Computed properties of Ta2Nb2WC5 (R-3m)

The starting structure is that of TaC (Fm-3m), with 2/5 of the Ta replaced by Nb and 1/5 of the Ta replaced by W in one ordered arrangement.

Method
We optimised the atoms and lattice with plane-wave PBEsol in Quantum ESPRESSO, keeping the symmetry. For comparison we relaxed it with the machine-learned potential PET-MAD-S 1.6 and r2SCAN (VASP).

Computing times, on virtual CPUs of a shared server
Method | k-points | One run
PBEsol (Quantum ESPRESSO) | 11×11×11 | 4.6 min on 8 CPUs
r2SCAN (VASP) | 11×11×11 | not given
PET-MAD-S 1.6 | n/a | under 1 s on 1 CPU
One run is the wall time to compute the 10-atom cell from scratch, at fixed geometry with those k-points, plus any analysis of its bands, orbitals and charges, which differs between methods.

The density of states is a broadened average over interpolated bands, and can be 20% or more from the value at the Fermi level itself. The formation energy's elemental references include diamond-cubic C. A review of the runs doubts the density of states, as the k-mesh, or the interpolation on it, may be too coarse.

Structure
The crystal is trigonal (R-3m). Its primitive cell in extended XYZ format, in Å:
10
Lattice="-1.5645 -2.7099 0 3.1291 0 0 0 1.8066 12.7539" pbc="T T T"
C 0 0 11.52
C 1.565 -0.903 8.973
C 1.565 0.903 6.377
C 0 0 3.781
C 1.565 -0.903 1.234
Nb 0 0 7.658
Nb 1.565 -0.903 5.095
Ta 1.565 0.903 10.234
Ta 0 -1.807 2.52
W 0 0 0

Properties
Property | Method and value
Formation energy (eV/atom) | PBEsol gives −0.492, PET-MAD-S 1.6 gives −0.530
Volume per atom (Å³) | PBEsol gives 10.81, PET-MAD-S 1.6 gives 11.04, r2SCAN gives 11.10
Bulk modulus (GPa) | PET-MAD-S 1.6 gives 255
Density of states at E_F (states/eV per atom) | PBEsol gives 0.37, r2SCAN gives 0.37

It has no band gap in PBEsol, and the states at the Fermi level are mainly Nb d, Ta d and W d.

Stability
At 0 K, PET-MAD-S 1.6 finds it unstable, with imaginary vibration in a supercell of 40 atoms (down to 153i cm⁻¹).